Relaxed structures: HfTiN2

The amount of W in HfTiN2 was varied, by putting it in place of one Hf atom in cells of 32 and 16 atoms. In each cell the atoms and the lattice relaxed.

W substituting for Hf in HfTiN2 (P4/mmm), 12.5% W, relaxed in LDA (VASP):
{"group": "I4/mmm", "cell": {"a": 8.666, "c": 8.645}, "sites": [["Hf", "2b", 0, 0, 0.5], ["Hf", "4c", 0, 0.5, 0], ["Hf", "8h", 0.248, 0.248, 0], ["N", "4d", 0, 0.5, 0.25], ["N", "4e", 0, 0, 0.2486], ["N", "8f", 0.25, 0.25, 0.25], ["N", "8i", 0, 0.2501, 0], ["N", "8j", 0, 0.2497, 0.5], ["Ti", "16n", 0, 0.2486, 0.2491], ["W", "2a", 0, 0, 0]]}

W substituting for Hf in HfTiN2 (P4/mmm), 25% W, relaxed in LDA (VASP):
{"group": "I4mm", "cell": {"a": 6.104, "c": 8.632}, "sites": [["Hf", "2a", 0, 0, 0.9966], ["Hf", "4b", 0, 0.5, 0.004], ["N", "2a", 0, 0, 0.2444], ["N", "2a", 0, 0, 0.7448], ["N", "4b", 0, 0.5, 0.254], ["N", "8c", 0.2492, 0.2492, 0.5047], ["Ti", "8c", 0.241, 0.241, 0.2555], ["W", "2a", 0, 0, 0.4899]]}

W substituting for Hf in HfTiN2 (P4/mmm), 25% W, relaxed in r2SCAN (VASP):
{"group": "I4mm", "cell": {"a": 6.184, "c": 8.742}, "sites": [["Hf", "2a", 0, 0, 0.5068], ["Hf", "4b", 0, 0.5, 0.4967], ["N", "2a", 0, 0, 0.2597], ["N", "2a", 0, 0, 0.7549], ["N", "4b", 0, 0.5, 0.2468], ["N", "8c", 0.249, 0.249, 0.4963], ["Ti", "8c", 0.2387, 0.2387, 0.2448], ["W", "2a", 0, 0, 0.0129]]}
